Relaxed structures: SrNi4O8

The amount of Co in SrNi4O8 was varied, by putting it in place of one Ni atom (site 1 of 2) in cells of 52 and 13 atoms. In each cell the atoms and the lattice relaxed.

SrNi4O8 (R-3m), spin-polarized, relaxed in WC (SIESTA):
{"group": "R-3m", "cell": {"a": 5.649, "c": 17.61}, "sites": [["Ni", "3b", 0, 0, 0.5], ["Ni", "9d", 0, 0.5, 0.5], ["O", "6c", 0, 0, 0.222], ["O", "18h", 0.0113, 0.5057, 0.7775], ["Sr", "3a", 0, 0, 0]]}

Co substituting for Ni (site 1 of 2) in SrNi4O8 (R-3m), 6.25% Co, spin-polarized, relaxed in PBEsol (our DFT code):
{"group": "R-3m", "cell": {"a": 11.288, "c": 17.522}, "sites": [["Co", "3b", 0, 0, 0.5], ["Ni", "9d", 0, 0.5, 0.5], ["Ni", "18g", 0, 0.2482, 0.5], ["Ni", "18h", 0.0837, 0.1673, 0.1671], ["O", "6c", 0, 0, 0.2216], ["O", "18h", 0.0014, 0.5007, 0.2209], ["O", "18h", 0.0811, 0.1622, 0.8881], ["O", "18h", 0.0824, 0.1648, 0.4446], ["O", "36i", 0.0063, 0.2542, 0.2223], ["Sr", "3a", 0, 0, 0], ["Sr", "9e", 0, 0.5, 0]]}

Co substituting for Ni (site 1 of 2) in SrNi4O8 (R-3m), 6.25% Co, spin-polarized, relaxed in r2SCAN (our DFT code):
{"group": "R-3m", "cell": {"a": 11.292, "c": 17.832}, "sites": [["Co", "3b", 0, 0, 0.5], ["Ni", "9d", 0, 0.5, 0.5], ["Ni", "18g", 0, 0.2483, 0.5], ["Ni", "18h", 0.0836, 0.1671, 0.167], ["O", "6c", 0, 0, 0.2212], ["O", "18h", 0.001, 0.5005, 0.2204], ["O", "18h", 0.0787, 0.1574, 0.8879], ["O", "18h", 0.0831, 0.1663, 0.4456], ["O", "36i", 0.0104, 0.2569, 0.222], ["Sr", "3a", 0, 0, 0], ["Sr", "9e", 0, 0.5, 0]]}

Co substituting for Ni (site 1 of 2) in SrNi4O8 (R-3m), 25% Co, spin-polarized, relaxed in PBEsol (our DFT code):
{"group": "R-3m", "cell": {"a": 5.608, "c": 17.346}, "sites": [["Co", "3a", 0, 0, 0], ["Ni", "9e", 0, 0.5, 0], ["O", "6c", 0, 0, 0.2792], ["O", "18h", 0.0039, 0.502, 0.723], ["Sr", "3b", 0, 0, 0.5]]}

Co substituting for Ni (site 1 of 2) in SrNi4O8 (R-3m), 25% Co, spin-polarized, relaxed in r2SCAN (our DFT code):
{"group": "R-3m", "cell": {"a": 5.598, "c": 17.628}, "sites": [["Co", "3b", 0, 0, 0.5], ["Ni", "9d", 0, 0.5, 0.5], ["O", "6c", 0, 0, 0.2201], ["O", "18h", 0.0021, 0.5011, 0.2227], ["Sr", "3a", 0, 0, 0]]}

Co substituting for Ni (site 1 of 2) in SrNi4O8 (R-3m), 25% Co, spin-polarized, relaxed in WC (SIESTA):
{"group": "R-3m", "cell": {"a": 5.604, "c": 17.39}, "sites": [["Co", "3b", 0, 0, 0.5], ["Ni", "9d", 0, 0.5, 0.5], ["O", "6c", 0, 0, 0.2219], ["O", "18h", 0.004, 0.502, 0.2235], ["Sr", "3a", 0, 0, 0]]}
